Crystal record: IrRhAl2 (P4/mmm)

The starting structure is that of RhAl (Pm-3m), with half of the Rh replaced by Ir in one ordered arrangement.

How was it computed?
The geometry is from PBE (Quantum ESPRESSO, 45 Ry cutoff) under symmetry constraints. Values from the machine-learned potential MACE-MPA-0 follow a separate relaxation.

Computing times, on virtual CPUs of a shared server
Method | k-points | One run
PBE (Quantum ESPRESSO) | 14×14×7 | 2.1 min on 1 CPU
r2SCAN (GPAW) | 14×14×7 | not given
MACE-MPA-0 | n/a | under 1 s on 1 CPU
One run is the wall time to compute the 4-atom cell from scratch, at fixed geometry with those k-points, plus any analysis of its bands, orbitals and charges, which differs between methods.

The density of states is a broadened average over interpolated bands, and can be 20% or more from the value at the Fermi level itself. The Fermi velocity is from interpolated bands, which at times puts it 10 to 20% too low.

Where are the atoms?
The crystal is tetragonal (P4/mmm). Its primitive cell in JSON:
{"lattice_angstrom": [[3.0086, 0.0, 0.0], [0.0, 3.0086, 0.0], [0.0, 0.0, 6.0201]], "species": ["Al", "Al", "Rh", "Ir"], "fractional": [[0.0, 0.0, 0.7527], [0.0, 0.0, 0.2473], [0.5, 0.5, 0.0], [0.5, 0.5, 0.5]]}

What does the calculation predict?
Property | PBE | MACE-MPA-0
Formation energy (eV/atom) | −1.002 | −1.031
Volume per atom (Å³) | 13.62 | 13.57
Bulk modulus (GPa) | n/a | 231
Density of states at E_F (states/eV per atom) | 0.29 | n/a
Mean Fermi velocity (10⁵ m/s) | 4.4 | n/a

It has no band gap in PBE, and the states at the Fermi level are mainly Rh d and Ir d.

What is known of its stability?
At 0 K, MACE-MPA-0 finds no imaginary vibration in a supercell of 16 atoms.